Relaxed structures: Ba2TiSnO6

In Ba2TiSnO6, every Ti atom was replaced by Zr, Nb or Pb. Each began in the structure of Ba2TiSnO6, and the atoms and the lattice relaxed within its symmetry.

Ba2TiSnO6 (Amm2), relaxed in PBEsol (VASP):
{"group": "Amm2", "cell": {"a": 8.06, "b": 5.79, "c": 5.815}, "sites": [["Ba", "4c", 0.2557, 0, 0.0003], ["O", "4c", 0.259, 0, 0.4865], ["O", "4d", 0, 0.2493, 0.7439], ["O", "4e", 0.5, 0.2418, 0.732], ["Sn", "2a", 0, 0, 0.494], ["Ti", "2b", 0.5, 0, 0.5227]]}

Ba2ZrSnO6 (P4/mmm), relaxed in PBEsol (VASP):
{"group": "P4/mmm", "cell": {"a": 4.175, "c": 8.279}, "sites": [["Ba", "2h", 0.5, 0.5, 0.2469], ["O", "2e", 0, 0.5, 0.5], ["O", "2f", 0, 0.5, 0], ["O", "2g", 0, 0, 0.2478], ["Sn", "1a", 0, 0, 0], ["Zr", "1b", 0, 0, 0.5]]}

Ba2NbSnO6 (P4/mmm), relaxed in PBEsol (VASP):
{"group": "P4/mmm", "cell": {"a": 4.148, "c": 8.318}, "sites": [["Ba", "2h", 0.5, 0.5, 0.2503], ["Nb", "1b", 0, 0, 0.5], ["O", "2e", 0, 0.5, 0.5], ["O", "2f", 0, 0.5, 0], ["O", "2g", 0, 0, 0.2645], ["Sn", "1a", 0, 0, 0]]}

Ba2PbSnO6 (Cmmm), held on the lattice of Ba2TiSnO6, relaxed in PBEsol (VASP):
{"group": "Cmmm", "cell": {"a": 5.79, "b": 5.815, "c": 8.06}, "sites": [["Ba", "4k", 0, 0, 0.2461], ["O", "4e", 0.25, 0.25, 0], ["O", "4f", 0.25, 0.25, 0.5], ["O", "4l", 0, 0.5, 0.2432], ["Pb", "2c", 0, 0.5, 0.5], ["Sn", "2b", 0, 0.5, 0]]}
